Trigonal Al7P2As3Bi2 from first principles

This crystal was modelled from Al7P2As3Sb2 (R3m; itself made from AlAs by substitution) by replacing Sb by Bi.

How was it computed?
Structure relaxed by r2SCAN in the program VASP. Also run on that structure: the hybrid HSE06 (VASP). Relaxed separately: PBEsol (VASP).

Computing times, on virtual CPUs of a shared Intel Xeon server
Method | k-points | One run
r2SCAN (VASP) | 8×8×8 | 4.5 min on 16 CPUs
PBEsol (VASP) | 8×8×8 | 3.7 min on 12 CPUs
r2SCAN+rVV10 (VASP) | 8×8×8 | 35 min on 2 CPUs
MS0 (VASP) | 8×8×8 | 8.3 min on 6 CPUs
HSE06 (VASP) | 5×5×5 | 2.4 h on 16 CPUs
One run is the wall time to compute the 14-atom cell from scratch, at fixed geometry with those k-points, plus any analysis of its bands, orbitals and charges, which differs between methods.

Spin-orbit coupling is left out of the properties listed below, though the crystal holds Bi. The formation energy's elemental references include orthorhombic P. The density of states is a broadened average over interpolated bands, and can be 20% or more from the value at the Fermi level itself.

Where are the atoms?
The crystal is trigonal (R3m). Its primitive cell in POSCAR format:
Al7P2As3Bi2
1.0
2.048 3.5473 0
-2.048 3.5473 0
0 -2.3648 23.5737
Al P As Bi
7 2 3 2
Direct
0.0002 0.0002 0.0007
0.2789 0.2789 0.8368
0.5689 0.5689 0.7067
0.8563 0.8563 0.569
0.1438 0.1438 0.4315
0.4313 0.4313 0.2938
0.7214 0.7214 0.1641
0.6025 0.6025 0.8076
0.7548 0.7548 0.2644
0.8912 0.8912 0.6735
0.1786 0.1786 0.5359
0.4661 0.4661 0.3982
0.3175 0.3175 0.9524
0.0385 0.0385 0.1154

What does the calculation predict?
Method | Band gap (eV) | Formation energy (eV/atom) | Volume per atom (Å³) | Density of states within 0.4 eV of E_F (states/eV per atom)
r2SCAN | 0.04 | −0.400 | 24.47 | n/a
HSE06 | 0.28 | n/a | n/a | n/a
PBEsol | 0.00 | −0.246 | 24.40 | 0.09

What is known of its stability?
At 0 K, the machine-learned potential PET-OMat-S finds no imaginary vibration in a supercell of 56 atoms.